Relaxed structures: ScTiNi2

In ScTiNi2, every Ni atom was replaced by Mn, Cu, Rh or Ir. Each began in the structure of ScTiNi2, and the atoms and the lattice relaxed within its symmetry.

ScTiMn2 (P4/mmm), spin-polarized, relaxed in r2SCAN (VASP) (doubtful):
{"group": "P4/mmm", "cell": {"a": 3.256, "c": 6.517}, "sites": [["Mn", "2h", 0.5, 0.5, 0.2859], ["Sc", "1a", 0, 0, 0], ["Ti", "1b", 0, 0, 0.5]]}

ScTiCu2 (P4/mmm), spin-polarized, unstable to distortion according to a learned potential, relaxed in PBEsol (VASP):
{"group": "P4/mmm", "cell": {"a": 3.119, "c": 6.289}, "sites": [["Cu", "2h", 0.5, 0.5, 0.2783], ["Sc", "1a", 0, 0, 0], ["Ti", "1b", 0, 0, 0.5]]}

ScTiCu2 (P4/mmm), spin-polarized, unstable to distortion according to a learned potential, relaxed in r2SCAN (VASP):
{"group": "P4/mmm", "cell": {"a": 3.139, "c": 6.362}, "sites": [["Cu", "2h", 0.5, 0.5, 0.2763], ["Sc", "1a", 0, 0, 0], ["Ti", "1b", 0, 0, 0.5]]}

ScTiRh2 (P4/mmm), relaxed in r2SCAN (VASP):
{"group": "P4/mmm", "cell": {"a": 3.062, "c": 6.739}, "sites": [["Rh", "2h", 0.5, 0.5, 0.2718], ["Sc", "1a", 0, 0, 0], ["Ti", "1b", 0, 0, 0.5]]}

ScTiIr2 (P4/mmm), relaxed in r2SCAN (VASP):
{"group": "P4/mmm", "cell": {"a": 3.037, "c": 6.885}, "sites": [["Ir", "2h", 0.5, 0.5, 0.2718], ["Sc", "1a", 0, 0, 0], ["Ti", "1b", 0, 0, 0.5]]}

ScTiIr2 (P4/mmm), held on the lattice of ScTiNi2, relaxed in PBEsol (VASP):
{"group": "P4/mmm", "cell": {"a": 3.02, "c": 6.263}, "sites": [["Ir", "2h", 0.5, 0.5, 0.2616], ["Sc", "1a", 0, 0, 0], ["Ti", "1b", 0, 0, 0.5]]}

ScTiIr2 (P4/mmm), held on the lattice of ScTiNi2, relaxed in r2SCAN (VASP):
{"group": "P4/mmm", "cell": {"a": 3.034, "c": 6.353}, "sites": [["Ir", "2h", 0.5, 0.5, 0.2634], ["Sc", "1a", 0, 0, 0], ["Ti", "1b", 0, 0, 0.5]]}
